Relaxed structures: BaPd2As2

One point defect at a time was put into BaPd2As2: Pd vacancy; As-on-Pd antisite; H interstitial. The perfect cell has 30 atoms. Its lattice was held, and the atoms relaxed.

A neutral Pd vacancy in BaPd2As2 (P4/mmm), 30-atom cell, relaxed in r2SCAN:
{"group": "C2/m", "cell": {"a": 14.558, "b": 8.75, "c": 12.43, "beta": 122.44}, "sites": [["As", "8j", 0.0364, 0.2504, 0.9278], ["As", "8j", 0.1285, 0.2523, 0.7429], ["As", "8j", 0.2043, 0.2476, 0.5911], ["Ba", "4i", 0.0825, 0, 0.3321], ["Ba", "4i", 0.0838, 0.5, 0.3313], ["Ba", "4i", 0.2499, 0.5, 0.0013], ["Pd", "2b", 0, 0.5, 0], ["Pd", "4h", 0, 0.2528, 0.5], ["Pd", "4i", 0.1641, 0, 0.6676], ["Pd", "4i", 0.1676, 0.5, 0.665], ["Pd", "8j", 0.1673, 0.2433, 0.1672]]}

A neutral Pd vacancy in BaPd2As2 (P4/mmm), 30-atom cell, relaxed in PBE:
{"group": "C2/m", "cell": {"a": 14.539, "b": 8.824, "c": 12.369, "beta": 121.73}, "sites": [["As", "8j", 0.0372, 0.251, 0.9258], ["As", "8j", 0.1277, 0.2527, 0.7446], ["As", "8j", 0.2052, 0.2474, 0.5897], ["Ba", "4i", 0.0824, 0, 0.3326], ["Ba", "4i", 0.0837, 0.5, 0.3313], ["Ba", "4i", 0.2498, 0.5, 0.0012], ["Pd", "2b", 0, 0.5, 0], ["Pd", "4h", 0, 0.2531, 0.5], ["Pd", "4i", 0.1641, 0, 0.6681], ["Pd", "4i", 0.1682, 0.5, 0.6652], ["Pd", "8j", 0.1671, 0.2448, 0.1668]]}

A neutral As-on-Pd antisite in BaPd2As2 (P4/mmm), 30-atom cell, relaxed in r2SCAN:
{"group": "C2/m", "cell": {"a": 14.558, "b": 8.75, "c": 12.43, "beta": 122.44}, "sites": [["As", "2a", 0, 0, 0], ["As", "8j", 0.0406, 0.2647, 0.9165], ["As", "8j", 0.1301, 0.2533, 0.7442], ["As", "8j", 0.2068, 0.248, 0.5936], ["Ba", "4i", 0.0821, 0, 0.3375], ["Ba", "4i", 0.0854, 0.5, 0.3396], ["Ba", "4i", 0.2465, 0, 0.997], ["Pd", "2b", 0, 0.5, 0], ["Pd", "4h", 0, 0.2526, 0.5], ["Pd", "4i", 0.1717, 0, 0.6759], ["Pd", "4i", 0.1718, 0.5, 0.6692], ["Pd", "8j", 0.1611, 0.2399, 0.1603]]}

A neutral As-on-Pd antisite in BaPd2As2 (P4/mmm), 30-atom cell, relaxed in PBE:
{"group": "C2/m", "cell": {"a": 14.539, "b": 8.824, "c": 12.369, "beta": 121.73}, "sites": [["As", "2a", 0, 0, 0], ["As", "8j", 0.0415, 0.2638, 0.9151], ["As", "8j", 0.1292, 0.2537, 0.7456], ["As", "8j", 0.2075, 0.2481, 0.5916], ["Ba", "4i", 0.0818, 0, 0.3378], ["Ba", "4i", 0.0852, 0.5, 0.3391], ["Ba", "4i", 0.2468, 0, 0.9967], ["Pd", "2b", 0, 0.5, 0], ["Pd", "4h", 0, 0.2529, 0.5], ["Pd", "4i", 0.1714, 0, 0.6753], ["Pd", "4i", 0.1723, 0.5, 0.669], ["Pd", "8j", 0.1613, 0.2399, 0.1607]]}

A neutral H interstitial in BaPd2As2 (P4/mmm), 30-atom cell, relaxed in r2SCAN:
31
Lattice="4.3752 4.3752 -5.8172 4.3752 -4.3752 -5.8172 -8.7505 4.3752 -5.8172" pbc="T T T"
Pd -2.058 4.393 -14.541
As -2.121 2.2 -13.217
As 2.261 2.218 -13.204
As -2.138 6.565 -13.208
Ba 0.066 0.008 -11.564
Ba 4.439 0.006 -11.602
Ba 0.06 4.383 -11.634
As -2.099 2.163 -10.075
As 2.25 2.198 -10.05
As -2.125 6.592 -10.064
Pd -2.181 0.012 -8.723
Pd 2.237 0.008 -8.73
Pd 0.056 2.241 -8.725
Pd 4.438 2.231 -8.727
Pd -4.304 2.33 -8.727
H -3.992 4.064 -8.726
Pd -6.447 4.379 -8.733
Pd -2.262 4.377 -8.722
Pd 2.234 4.384 -8.724
Pd -4.305 6.53 -8.725
Pd 0.045 6.517 -8.727
As 2.242 -2.179 -7.405
As -2.091 2.16 -7.373
As 2.246 2.195 -7.403
Ba 4.429 0.012 -5.897
Ba 0.074 0.005 -5.82
Ba -8.694 4.385 -5.837
As 2.233 -2.192 -4.247
As -2.124 2.193 -4.231
As 2.25 2.207 -4.234
Pd 0.068 2.172 -2.907

A neutral H interstitial in BaPd2As2 (P4/mmm), 30-atom cell, relaxed in PBE:
31
Lattice="4.4121 4.4121 -5.7774 4.4121 -4.4121 -5.7774 -8.8243 4.4121 -5.7774" pbc="T T T"
Pd -2.076 4.43 -14.442
As -2.138 2.218 -13.1
As 2.279 2.236 -13.086
As -2.157 6.621 -13.091
Ba 0.06 4.42 -11.555
Ba 0.066 0.008 -11.478
Ba 4.475 0.006 -11.523
As -2.116 2.182 -10.032
As 2.269 2.218 -10.008
As -2.143 6.647 -10.022
Pd -2.199 0.012 -8.662
Pd 2.257 0.008 -8.67
Pd 4.476 2.25 -8.67
Pd -4.341 2.348 -8.667
Pd 0.056 2.258 -8.662
H -4.029 4.1 -8.667
Pd -6.496 4.416 -8.675
Pd -2.28 4.414 -8.661
Pd 2.254 4.421 -8.663
Pd -4.342 6.58 -8.667
Pd 0.046 6.574 -8.667
As 2.261 -2.197 -7.327
As -2.11 2.179 -7.294
As 2.266 2.214 -7.325
Ba 4.467 0.012 -5.864
Ba 0.074 0.005 -5.782
Ba -8.765 4.422 -5.795
As 2.251 -2.212 -4.246
As -2.142 2.211 -4.23
As 2.268 2.225 -4.233
Pd 0.069 2.188 -2.888
